Relaxed structures: InBNAs

Films of InBNAs with (11-20) faces were cut to different thicknesses. Each has the bulk's composition, and bare surfaces. Indices refer to the conventional cell of the ordered crystal (R3m). The in-plane lattice was held at the bulk's, and all atoms relaxed.

The (11-20) surface of InBNAs (R3m), 3.5 Å film, relaxed in PBEsol (Quantum ESPRESSO):
8
Lattice="6.0639 -0.0003 0 -1.9644 5.6465 0 0 0 14.7273" pbc="T T F"
As 5.169 1.01 6.252
N 0.553 3.416 6.669
In 1.153 5.368 6.999
B -0.683 2.91 7.068
B 0.299 0.087 7.66
In 2.136 2.544 7.729
N 1.535 0.593 8.058
As 4.187 3.833 8.476

The (11-20) surface of InBNAs (R3m), 5.2 Å film, relaxed in PBEsol (Quantum ESPRESSO):
12
Lattice="6.0639 -0.0003 0 -1.9644 5.6465 0 0 0 16.4546" pbc="T T F"
As 5.405 0.79 6.309
N 0.606 3.465 6.527
In 0.967 5.547 6.59
B -0.592 2.827 6.788
B 0.185 0.163 8.227
N 1.617 0.62 8.227
In 1.789 2.745 8.227
As 4.178 3.679 8.227
B -0.592 2.827 9.666
N 0.606 3.465 9.928
In 0.967 5.547 9.864
As 5.405 0.79 10.146

The (11-20) surface of InBNAs (R3m), 6.9 Å film, relaxed in PBEsol (Quantum ESPRESSO):
16
Lattice="6.0639 -0.0003 0 -1.9644 5.6465 0 0 0 18.1819" pbc="T T F"
As 5.416 0.803 6.315
N 0.618 3.466 6.547
In 1.016 5.541 6.66
B -0.587 2.831 6.83
B 0.219 0.132 8.194
N 1.642 0.601 8.234
In 1.807 2.733 8.178
As 4.217 3.655 8.247
As 5.199 0.832 9.935
N 0.659 3.424 9.948
B -0.763 2.955 9.988
In 0.824 5.556 10.004
B 0.396 0.008 11.352
In 1.999 2.718 11.521
N 1.601 0.643 11.634
As 4.434 3.626 11.867
